Relaxed structures: Nb

One point defect at a time was put into pure Nb: Nb vacancy; C interstitial. The perfect cell has 32 atoms. Its lattice was held, and the atoms relaxed.

A neutral Nb vacancy in Nb (Im-3m), 32-atom cell, relaxed in PBEsol (Quantum ESPRESSO):
{"group": "Fm-3m", "cell": {"a": 13.1}, "sites": [["Nb", "4b", 0, 0, 0.5], ["Nb", "8c", 0.25, 0.25, 0.25], ["Nb", "24d", 0, 0.25, 0.25], ["Nb", "24e", 0, 0, 0.2562], ["Nb", "32f", 0.1189, 0.1189, 0.1189], ["Nb", "32f", 0.1278, 0.1278, 0.3721]]}

A neutral C interstitial in Nb (Im-3m), 32-atom cell, relaxed in PBEsol (Quantum ESPRESSO):
{"group": "I4/mmm", "cell": {"a": 9.263, "c": 13.1}, "sites": [["C", "2a", 0, 0, 0], ["Nb", "4e", 0, 0, 0.1572], ["Nb", "4e", 0, 0, 0.3855], ["Nb", "8g", 0, 0.5, 0.1257], ["Nb", "8i", 0, 0.2377, 0], ["Nb", "8j", 0, 0.2579, 0.5], ["Nb", "16m", 0.2483, 0.2483, 0.1249], ["Nb", "16n", 0, 0.2551, 0.2567]]}
